Relaxed structures: Rb2InBiI6

In Rb2InBiI6, every Rb atom was replaced by K or Cs. Each began in the structure of Rb2InBiI6, and the atoms and the lattice relaxed within its symmetry.

Rb2InBiI6 (R3), relaxed in HSE06 (VASP):
{"group": "R3", "cell": {"a": 8.805, "c": 22.219}, "sites": [["Bi", "3a", 0, 0, 0.29], ["I", "9b", 0.0243, 0.6016, 0.04], ["I", "9b", 0.0877, 0.3459, 0.8792], ["In", "3a", 0, 0, 0.7863], ["Rb", "3a", 0, 0, 0.5054], ["Rb", "3a", 0, 0, 0.9997]]}

Rb2InBiI6 (R3), relaxed in r2SCAN (VASP):
{"group": "R3", "cell": {"a": 8.816, "c": 21.767}, "sites": [["Bi", "3a", 0, 0, 0.2893], ["I", "9b", 0.0219, 0.5998, 0.0406], ["I", "9b", 0.0878, 0.344, 0.8769], ["In", "3a", 0, 0, 0.786], ["Rb", "3a", 0, 0, 0.0022], ["Rb", "3a", 0, 0, 0.509]]}

K2InBiI6 (R3), relaxed in HSE06 (VASP):
{"group": "R3", "cell": {"a": 8.625, "c": 22.459}, "sites": [["Bi", "3a", 0, 0, 0.7078], ["I", "9b", 0.0123, 0.4004, 0.451], ["I", "9b", 0.0693, 0.706, 0.2909], ["In", "3a", 0, 0, 0.2135], ["K", "3a", 0, 0, 0.0112], ["K", "3a", 0, 0, 0.5032]]}

Cs2InBiI6 (R-3), relaxed in HSE06 (VASP):
{"group": "R-3", "cell": {"a": 9.031, "c": 21.354}, "sites": [["Bi", "3a", 0, 0, 0], ["Cs", "6c", 0, 0, 0.2464], ["I", "18f", 0.0175, 0.5689, 0.7491], ["In", "3b", 0, 0, 0.5]]}

Cs2InBiI6 (R-3), relaxed in PBEsol (GPAW):
{"group": "R-3", "cell": {"a": 8.875, "c": 20.691}, "sites": [["Bi", "3a", 0, 0, 0], ["Cs", "6c", 0, 0, 0.2463], ["I", "18f", 0.013, 0.5681, 0.7511], ["In", "3b", 0, 0, 0.5]]}

Cs2InBiI6 (R-3), relaxed in r2SCAN (VASP):
{"group": "R-3", "cell": {"a": 9.007, "c": 21.141}, "sites": [["Bi", "3a", 0, 0, 0], ["Cs", "6c", 0, 0, 0.2481], ["I", "18f", 0.0143, 0.5655, 0.7499], ["In", "3b", 0, 0, 0.5]]}

Cs2InBiI6 (R3), held on the lattice of Rb2InBiI6, relaxed in HSE06 (VASP):
{"group": "R3", "cell": {"a": 8.807, "c": 22.219}, "sites": [["Bi", "3a", 0, 0, 0.7132], ["Cs", "3a", 0, 0, 0.4799], ["Cs", "3a", 0, 0, 0.9821], ["I", "9b", 0.0087, 0.4513, 0.459], ["I", "9b", 0.119, 0.7725, 0.2982], ["In", "3a", 0, 0, 0.2143]]}

Cs2InBiI6 (R3), held on the lattice of Rb2InBiI6, relaxed in PBEsol (GPAW):
{"group": "R3", "cell": {"a": 8.659, "c": 21.493}, "sites": [["Bi", "3a", 0, 0, 0.7145], ["Cs", "3a", 0, 0, 0.4783], ["Cs", "3a", 0, 0, 0.9799], ["I", "9b", 0.0016, 0.4475, 0.461], ["I", "9b", 0.117, 0.773, 0.2965], ["In", "3a", 0, 0, 0.2158]]}

Cs2InBiI6 (R3), held on the lattice of Rb2InBiI6, relaxed in r2SCAN (VASP):
{"group": "R3", "cell": {"a": 8.816, "c": 21.768}, "sites": [["Bi", "3a", 0, 0, 0.7151], ["Cs", "3a", 0, 0, 0.4713], ["Cs", "3a", 0, 0, 0.9725], ["I", "9b", 0.0074, 0.4535, 0.4628], ["I", "9b", 0.1209, 0.778, 0.2995], ["In", "3a", 0, 0, 0.2155]]}
